Relaxed structures: SnGe6Se3Te4

One point defect at a time was put into SnGe6Se3Te4: Ge-on-Se antisite (site 1 of 3); H interstitial. The perfect cell has 56 atoms. Its lattice was held, and the atoms relaxed.

SnGe6Se3Te4 (Cm), relaxed in r2SCAN (our DFT code):
{"group": "Cm", "cell": {"a": 7.733, "b": 4.125, "c": 23.862, "beta": 98.99}, "sites": [["Ge", "2a", 0.0567, 0.5, 0.7186], ["Ge", "2a", 0.1352, 0, 0.4401], ["Ge", "2a", 0.2614, 0, 0.8494], ["Ge", "2a", 0.3383, 0.5, 0.571], ["Ge", "2a", 0.4233, 0, 0.2932], ["Ge", "2a", 0.4837, 0.5, 0.9965], ["Se", "2a", 0.048, 0.5, 0.5002], ["Se", "2a", 0.4, 0, 0.0578], ["Se", "2a", 0.4704, 0.5, 0.779], ["Sn", "2a", 0.2169, 0.5, 0.136], ["Te", "2a", 0.111, 0, 0.215], ["Te", "2a", 0.1716, 0.5, 0.9194], ["Te", "2a", 0.2472, 0, 0.6407], ["Te", "2a", 0.3254, 0.5, 0.3621]]}

SnGe6Se3Te4 (Cm), relaxed in LDA (CP2K):
{"group": "Cm", "cell": {"a": 7.288, "b": 4.08, "c": 23.4, "beta": 96.97}, "sites": [["Ge", "2a", 0.064, 0.5, 0.7186], ["Ge", "2a", 0.1429, 0, 0.4407], ["Ge", "2a", 0.2722, 0, 0.8476], ["Ge", "2a", 0.3475, 0.5, 0.5698], ["Ge", "2a", 0.4326, 0, 0.2926], ["Ge", "2a", 0.4938, 0.5, 0.9961], ["Se", "2a", 0.0369, 0.5, 0.5015], ["Se", "2a", 0.3885, 0, 0.0581], ["Se", "2a", 0.4607, 0.5, 0.7799], ["Sn", "2a", 0.2191, 0.5, 0.1347], ["Te", "2a", 0.1032, 0, 0.2158], ["Te", "2a", 0.1676, 0.5, 0.9194], ["Te", "2a", 0.2417, 0, 0.641], ["Te", "2a", 0.3185, 0.5, 0.3633]]}

A neutral Ge-on-Se antisite (site 1 of 3) in SnGe6Se3Te4 (Cm), 56-atom cell, relaxed in r2SCAN (our DFT code):
56
Lattice="0 -8.2507 0 -7.7332 4.1254 0.0085 -4.029 0 -23.5638" pbc="T T T"
Ge -8.164 -2.149 -23.551
Ge -4.11 0 -23.554
Ge -8.164 2.149 -23.551
Se -5.041 -6.171 -22.168
Ge -9.123 -4.125 -22.163
Se -5.041 -2.08 -22.168
Se -8.95 0 -22.164
Sn -6.95 -4.125 -20.44
Sn -10.554 -2.114 -20.447
Sn -6.724 0 -20.387
Sn -10.554 2.114 -20.447
Te -4.003 -4.125 -18.528
Te -7.81 -2.06 -18.514
Te -3.957 0 -18.502
Te -7.81 2.06 -18.514
Ge -5.633 -6.165 -16.73
Ge -9.558 -4.125 -16.671
Ge -5.633 -2.085 -16.73
Ge -9.609 0 -16.734
Te -6.669 0 -15.068
Te -2.831 -6.181 -15.049
Te -6.676 -4.125 -15.05
Te -2.831 -2.069 -15.049
Ge -4.581 -4.125 -13.206
Ge -8.428 -2.053 -13.223
Ge -4.577 0 -13.237
Ge -8.428 2.053 -13.223
Se -5.475 -6.193 -11.78
Se -9.331 -4.125 -11.789
Se -5.475 -2.058 -11.78
Se -9.343 0 -11.783
Ge -3.492 -6.192 -10.108
Ge -7.365 -4.125 -10.104
Ge -3.492 -2.058 -10.108
Ge -7.368 0 -10.102
Te -4.447 -4.125 -8.46
Te -8.33 -2.062 -8.454
Te -4.461 0 -8.456
Te -8.33 2.062 -8.454
Ge -2.365 -4.125 -6.596
Ge -6.226 -2.058 -6.605
Ge -2.369 0 -6.601
Ge -6.226 2.058 -6.605
Se -3.272 -6.197 -5.181
Se -7.14 -4.125 -5.184
Se -3.272 -2.054 -5.181
Se -7.103 0 -5.187
Ge -1.302 -6.211 -3.472
Ge -5.169 -4.125 -3.519
Ge -1.302 -2.04 -3.472
Ge -5.134 0 -3.501
Te -2.3 -4.125 -1.854
Te -6.148 -2.062 -1.881
Te -6.148 2.062 -1.881
Te -2.26 0 -1.849
Ge -0.16 -4.125 -0.079

A neutral Ge-on-Se antisite (site 1 of 3) in SnGe6Se3Te4 (Cm), 56-atom cell, relaxed in PBEsol (our DFT code):
56
Lattice="0 -8.2129 0 -7.2704 4.1064 -0.1256 -4.1964 0 -23.4616" pbc="T T T"
Ge -11.37 -4.106 -23.554
Ge -8.969 -4.106 -22.19
Se -8.868 0 -22.17
Se -5.226 -6.146 -22.113
Se -5.226 -2.067 -22.113
Sn -10.242 -2.121 -20.515
Sn -10.242 2.121 -20.515
Sn -6.755 -4.106 -20.413
Sn -6.639 0 -20.354
Te -7.772 -2.052 -18.451
Te -7.772 2.052 -18.451
Te -4.165 -4.106 -18.433
Te -4.127 0 -18.382
Ge -9.232 0 -16.764
Ge -5.535 -6.141 -16.707
Ge -9.196 -4.106 -16.703
Ge -5.535 -2.072 -16.707
Te -6.634 -4.106 -14.994
Te -6.648 0 -15.016
Te -3.018 -6.149 -14.937
Te -3.018 -2.063 -14.937
Ge -8.103 -2.049 -13.261
Ge -8.103 2.049 -13.261
Ge -4.485 -4.106 -13.173
Ge -4.5 0 -13.199
Se -9.106 -4.106 -11.82
Se -9.103 0 -11.813
Se -5.488 -6.169 -11.746
Se -5.488 -2.044 -11.746
Ge -7.033 -4.106 -10.196
Ge -7.028 0 -10.197
Ge -3.389 -6.156 -10.118
Ge -3.389 -2.057 -10.118
Te -4.404 -4.106 -8.461
Te -8.052 -2.048 -8.529
Te -4.415 0 -8.461
Te -8.052 2.048 -8.529
Ge -5.918 -2.027 -6.67
Ge -5.918 2.026 -6.67
Ge -2.262 -4.106 -6.628
Ge -2.28 0 -6.625
Se -6.91 -4.106 -5.255
Se -6.866 0 -5.253
Se -3.258 -6.173 -5.197
Se -3.258 -2.04 -5.197
Ge -4.81 -4.106 -3.655
Ge -4.722 0 -3.602
Ge -1.175 -6.199 -3.536
Ge -1.175 -2.014 -3.536
Te -5.822 -2.054 -1.983
Te -5.822 2.054 -1.983
Te -2.211 -4.106 -1.911
Te -2.202 0 -1.903
Ge -3.715 -6.091 -0.096
Ge -0.024 -4.106 -0.132
Ge -3.715 -2.122 -0.096

A neutral Ge-on-Se antisite (site 1 of 3) in SnGe6Se3Te4 (Cm), 56-atom cell, relaxed in LDA (CP2K):
56
Lattice="0 -8.161 0 -7.2871 4.0805 -0.1002 -4.1278 0 -23.2859" pbc="T T T"
Ge -11.399 -4.081 -23.378
Ge -8.908 -4.08 -22.001
Se -8.793 0 -21.981
Se -5.146 -6.105 -21.931
Se -5.146 -2.056 -21.931
Sn -6.764 -4.08 -20.255
Sn -10.214 -2.107 -20.341
Sn -10.214 2.107 -20.341
Sn -6.605 0 -20.192
Te -4.089 -4.08 -18.312
Te -7.705 -2.039 -18.33
Te -4.055 0 -18.262
Te -7.705 2.039 -18.33
Ge -5.497 -6.098 -16.589
Ge -9.179 -4.08 -16.554
Ge -5.497 -2.063 -16.589
Ge -9.216 0 -16.618
Te -6.578 -4.081 -14.884
Te -6.581 0 -14.907
Te -2.951 -6.113 -14.835
Te -2.951 -2.048 -14.835
Ge -4.468 -4.08 -13.055
Ge -8.085 -2.034 -13.14
Ge -4.469 0 -13.088
Ge -8.085 2.034 -13.14
Se -5.429 -6.126 -11.651
Se -9.064 -4.08 -11.715
Se -5.429 -2.035 -11.651
Se -9.071 0 -11.712
Ge -7.024 -4.08 -10.099
Ge -7.03 0 -10.101
Ge -3.373 -6.119 -10.037
Ge -3.373 -2.042 -10.037
Te -4.366 -4.08 -8.389
Te -8.019 -2.038 -8.446
Te -4.374 0 -8.389
Te -8.019 2.038 -8.446
Ge -2.258 -4.08 -6.555
Ge -5.923 -2.021 -6.594
Ge -2.273 0 -6.558
Ge -5.923 2.021 -6.594
Se -6.878 -4.08 -5.19
Se -6.855 0 -5.19
Se -3.222 -6.13 -5.147
Se -3.222 -2.031 -5.147
Ge -4.822 -4.08 -3.602
Ge -4.773 0 -3.568
Ge -1.189 -6.157 -3.496
Ge -1.189 -2.004 -3.496
Te -2.197 -4.08 -1.882
Te -5.815 -2.04 -1.946
Te -2.196 0 -1.873
Te -5.815 2.04 -1.946
Ge -3.762 -6.043 -0.063
Ge -0.055 -4.08 -0.1
Ge -3.762 -2.118 -0.063

A neutral H interstitial in SnGe6Se3Te4 (Cm), 56-atom cell, relaxed in r2SCAN (our DFT code):
57
Lattice="0 -8.2507 0 -7.7332 4.1254 0.0085 -4.029 0 -23.5638" pbc="T T T"
Ge -7.792 -6.152 -23.037
Se -4.756 -6.152 -22.301
Se -9.005 -3.945 -22.165
Se -4.984 -2.027 -22.201
Se -9.005 -0.108 -22.165
H -7.385 -6.152 -21.427
Sn -6.791 -4.147 -20.362
Sn -6.791 0.094 -20.362
Sn -10.632 2.099 -20.351
Sn -10.532 -2.026 -20.319
Te -3.99 -4.083 -18.49
Te -7.813 -2.026 -18.479
Te -3.99 0.031 -18.49
Te -7.857 2.099 -18.384
Ge -5.712 -6.152 -16.612
Ge -9.579 -4.088 -16.649
Ge -5.684 -2.026 -16.649
Ge -9.579 0.035 -16.649
Te -2.855 -6.152 -15
Te -6.713 -4.078 -15.003
Te -2.847 -2.026 -15.017
Te -6.713 0.025 -15.003
Ge -4.601 -4.091 -13.173
Ge -8.471 -2.026 -13.172
Ge -4.601 0.038 -13.173
Ge -8.463 2.099 -13.166
Se -5.503 -6.152 -11.757
Se -9.367 -4.096 -11.754
Se -5.511 -2.026 -11.753
Se -9.367 0.043 -11.754
Ge -3.509 -6.152 -10.08
Ge -7.38 -4.083 -10.079
Ge -3.522 -2.026 -10.091
Ge -7.38 0.03 -10.079
Te -4.481 -4.09 -8.453
Te -8.342 -2.026 -8.453
Te -4.481 0.037 -8.453
Te -8.358 2.099 -8.447
Ge -2.388 -4.048 -6.59
Ge -6.22 -2.027 -6.614
Ge -2.388 -0.005 -6.59
Ge -6.249 2.099 -6.623
Se -3.287 -6.152 -5.181
Se -7.143 -4.083 -5.221
Se -3.271 -2.027 -5.196
Se -7.143 0.03 -5.221
Ge -5.153 -4.133 -3.565
Ge -5.153 0.08 -3.565
Ge -1.307 -6.152 -3.523
Ge -1.148 -2.026 -3.463
Te -2.205 -4.08 -1.877
Te -6.114 -2.027 -1.946
Te -2.205 0.027 -1.877
Te -6.098 2.099 -1.939
Ge -7.721 -4.125 -0.146
Ge -4.035 -2.026 -0.125
Ge -7.721 0.072 -0.146

A neutral H interstitial in SnGe6Se3Te4 (Cm), 56-atom cell, relaxed in PBEsol (our DFT code) (doubtful: this method may have relaxed the cell to another structure than the given one):
57
Lattice="0 -8.2129 0 -7.2704 4.1064 -0.1256 -4.1964 0 -23.4616" pbc="T T T"
Se -4.969 -6.124 -22.198
Se -8.915 -3.986 -22.23
Se -8.915 -0.048 -22.23
Se -5.171 -2.017 -22.101
H -7.444 2.089 -21.011
Sn -6.729 -4.323 -20.464
Sn -6.729 0.289 -20.464
Sn -10.224 -2.017 -20.389
Sn -10.281 2.089 -20.398
Te -4.16 -4.071 -18.37
Te -7.74 -2.017 -18.426
Te -4.16 0.036 -18.37
Te -7.793 2.089 -18.172
Ge -9.196 -4.016 -16.762
Ge -9.196 -0.019 -16.762
Ge -5.577 -2.017 -16.622
Ge -5.575 -6.124 -16.518
Te -6.655 -4.054 -14.92
Te -3.015 -2.017 -14.889
Te -6.655 0.019 -14.92
Te -3.015 -6.124 -14.815
Ge -4.455 -4.048 -13.188
Ge -8.128 -2.017 -13.178
Ge -4.455 0.014 -13.188
Ge -8.136 2.089 -13.216
Se -5.491 -6.124 -11.697
Se -9.108 -4.083 -11.746
Se -5.48 -2.017 -11.683
Se -9.108 0.048 -11.746
Ge -7.003 -4.086 -10.196
Ge -7.003 0.052 -10.196
Ge -3.408 -6.124 -10.125
Ge -3.389 -2.017 -10.113
Te -8.036 -2.017 -8.505
Te -8.032 2.089 -8.498
Te -4.399 -4.073 -8.429
Te -4.399 0.039 -8.429
Ge -5.907 -2.017 -6.705
Ge -5.896 2.089 -6.695
Ge -2.248 -4.087 -6.648
Ge -2.248 0.053 -6.648
Se -3.227 -6.124 -5.196
Se -6.866 -4.072 -5.24
Se -3.232 -2.017 -5.183
Se -6.866 0.037 -5.24
Ge -4.753 -4.043 -3.68
Ge -4.753 0.008 -3.68
Ge -1.146 -6.124 -3.603
Ge -1.164 -2.017 -3.596
Te -5.803 -2.017 -2.017
Te -5.748 2.089 -2.004
Te -2.16 -4.088 -1.908
Te -2.16 0.053 -1.908
Ge -7.213 -4.138 -0.261
Ge -7.213 0.103 -0.261
Ge -3.676 -2.017 -0.218
Ge -3.664 -6.124 -0.141

A neutral H interstitial in SnGe6Se3Te4 (Cm), 56-atom cell, relaxed in LDA (CP2K):
57
Lattice="0 -8.161 0 -7.2871 4.0805 -0.1002 -4.1278 0 -23.2859" pbc="T T T"
Ge -7.621 -6.085 -22.826
Se -4.895 -6.085 -22.043
Se -8.868 -3.874 -22.011
Se -5.097 -2.004 -21.951
Se -8.868 -0.135 -22.011
H -7.452 -6.085 -21.206
Sn -6.627 -4.084 -20.202
Sn -10.195 -2.004 -20.178
Sn -6.627 0.075 -20.202
Sn -10.261 2.076 -20.239
Te -4.076 -4.029 -18.264
Te -7.674 -2.004 -18.333
Te -4.076 0.02 -18.264
Te -7.707 2.076 -18.243
Ge -5.543 -6.085 -16.473
Ge -9.178 -4.045 -16.542
Ge -5.513 -2.004 -16.491
Ge -9.178 0.036 -16.542
Te -6.596 -4.035 -14.87
Te -6.596 0.027 -14.87
Te -2.955 -6.085 -14.805
Te -2.948 -2.004 -14.822
Ge -8.114 -2.004 -13.084
Ge -8.103 2.076 -13.071
Ge -4.469 -4.051 -13.031
Ge -4.469 0.042 -13.031
Se -9.082 -4.052 -11.701
Se -9.082 0.043 -11.701
Se -5.436 -6.085 -11.649
Se -5.446 -2.004 -11.645
Ge -7.026 -4.027 -10.063
Ge -7.026 0.018 -10.063
Ge -3.365 -6.085 -10.007
Ge -3.388 -2.004 -10.022
Te -4.383 -4.049 -8.4
Te -8.025 -2.004 -8.437
Te -4.383 0.04 -8.4
Te -8.034 2.076 -8.45
Ge -5.874 -2.004 -6.578
Ge -5.928 2.076 -6.605
Ge -2.286 -4.001 -6.539
Ge -2.286 -0.008 -6.539
Se -3.237 -6.085 -5.166
Se -6.865 -4.036 -5.223
Se -3.238 -2.004 -5.152
Se -6.865 0.027 -5.223
Ge -4.796 -4.068 -3.619
Ge -4.796 0.059 -3.619
Ge -1.21 -6.085 -3.531
Ge -1.023 -2.004 -3.415
Te -5.819 -2.004 -2.018
Te -5.77 2.076 -1.977
Te -2.154 -4.046 -1.889
Te -2.154 0.037 -1.889
Ge -7.226 -4.07 -0.238
Ge -3.732 -2.004 -0.208
Ge -7.226 0.061 -0.238
